Relaxed structures: Sr3Hf2TaO9

In Sr3Hf2TaO9, one O atom in 18 (site 2 of 4) was replaced by N or Cl. All runs used one cell of 30 atoms, in which the atoms and the lattice relaxed.

N substituting for O (site 2 of 4) in Sr3Hf2TaO9 (P4/mmm), 1 in 18, relaxed in r2SCAN (VASP):
30
Lattice="4.0802 -4.0802 0 4.0802 4.0802 0 -4.0802 0 12.296" pbc="T T T"
Ta 0 0 0.077
N 0 0 1.976
O 4.08 0 1.981
Sr 2.04 -2.04 2.058
Sr 2.04 2.04 2.058
O 4.08 -2.033 4.11
Hf 0 0 4.063
O 2.047 0 4.11
Hf 4.08 0 4.116
O 6.113 0 4.11
O 4.08 2.033 4.11
Sr 2.04 -2.04 6.138
Sr 2.04 2.04 6.138
O 0 0 6.163
O 4.08 0 6.161
O 0 -2.038 8.237
O -2.038 0 8.237
Hf 0 0 8.186
O 2.038 0 8.237
Hf 4.08 0 8.232
O 0 2.038 8.237
Sr 2.04 -2.04 10.248
Sr 2.04 2.04 10.248
O 0 0 10.29
O 4.08 0 10.279
O 0 -2.024 12.24
O -2.024 0 12.24
O 2.024 0 12.24
O 0 2.024 12.24
Ta 0 0 12.267

N substituting for O (site 2 of 4) in Sr3Hf2TaO9 (P4/mmm), 1 in 18, relaxed in PBEsol (VASP):
30
Lattice="4.0668 -4.0668 0 4.0668 4.0668 0 -4.0668 0 12.2699" pbc="T T T"
Ta 0 0 0.065
Sr 2.033 -2.033 2.041
N 0 0 1.974
O 4.067 0 1.981
Sr 2.033 2.033 2.041
Hf 0 0 4.049
O 4.067 -2.027 4.113
O 2.04 0 4.113
Hf 4.067 0 4.101
O 6.094 0 4.113
O 4.067 2.027 4.113
Sr 2.033 -2.033 6.099
Sr 2.033 2.033 6.099
O 0 0 6.152
O 4.067 0 6.151
O 0 -2.031 8.239
O -2.031 0 8.239
Hf 0 0 8.167
O 2.031 0 8.239
Hf 4.067 0 8.209
O 0 2.031 8.239
Sr 2.033 -2.033 10.2
Sr 2.033 2.033 10.2
O 0 0 10.27
O 4.067 0 10.263
O 0 -2.018 12.221
O -2.018 0 12.221
Ta 0 0 12.238
O 2.018 0 12.221
O 0 2.018 12.221

Cl substituting for O (site 2 of 4) in Sr3Hf2TaO9 (P4/mmm), 1 in 18, relaxed in r2SCAN (VASP):
30
Lattice="4.0753 -4.0753 0 4.0753 4.0753 0 -4.0753 0 12.7896" pbc="T T T"
Cl 0 0 2.077
O 4.075 0 2.129
Sr 2.038 -2.038 2.32
Sr 2.038 2.038 2.32
O 4.075 -2.056 4.249
O 2.019 0 4.249
O 6.131 0 4.249
O 4.075 2.056 4.249
Hf 4.075 0 4.288
Hf 0 0 4.576
O 4.075 0 6.357
O 0 0 6.5
Sr 2.038 -2.038 6.637
Sr 2.038 2.038 6.637
O 0 -2.031 8.439
O -2.031 0 8.439
O 2.031 0 8.439
O 0 2.031 8.439
Hf 4.075 0 8.482
Hf 0 0 8.646
O 4.075 0 10.496
O 0 0 10.653
Sr 2.038 -2.038 10.783
Sr 2.038 2.038 10.783
Ta 4.075 0 12.491
O 0 -2.031 12.63
O -2.031 0 12.63
O 2.031 0 12.63
O 0 2.031 12.63
Ta 0 0 12.764

Cl substituting for O (site 2 of 4) in Sr3Hf2TaO9 (P4/mmm), 1 in 18, relaxed in PBEsol (VASP):
30
Lattice="4.0621 -4.0621 0 4.0621 4.0621 0 -4.0621 0 12.7659" pbc="T T T"
Cl 0 0 2.057
O 4.062 0 2.11
Sr 2.031 -2.031 2.39
Sr 2.031 2.031 2.39
O 4.062 -2.052 4.206
O 2.01 0 4.206
O 6.114 0 4.206
O 4.062 2.052 4.206
Hf 4.062 0 4.273
Hf 0 0 4.562
O 4.062 0 6.333
O 0 0 6.485
Sr 2.031 -2.031 6.67
Sr 2.031 2.031 6.67
O 0 -2.023 8.405
O -2.023 0 8.405
O 2.023 0 8.405
O 0 2.023 8.405
Hf 4.062 0 8.461
Hf 0 0 8.637
O 4.062 0 10.47
O 0 0 10.642
Sr 2.031 -2.031 10.81
Sr 2.031 2.031 10.81
Ta 4.062 0 12.455
O 0 -2.027 12.594
O -2.027 0 12.594
O 2.027 0 12.594
O 0 2.027 12.594
Ta 0 0 12.744
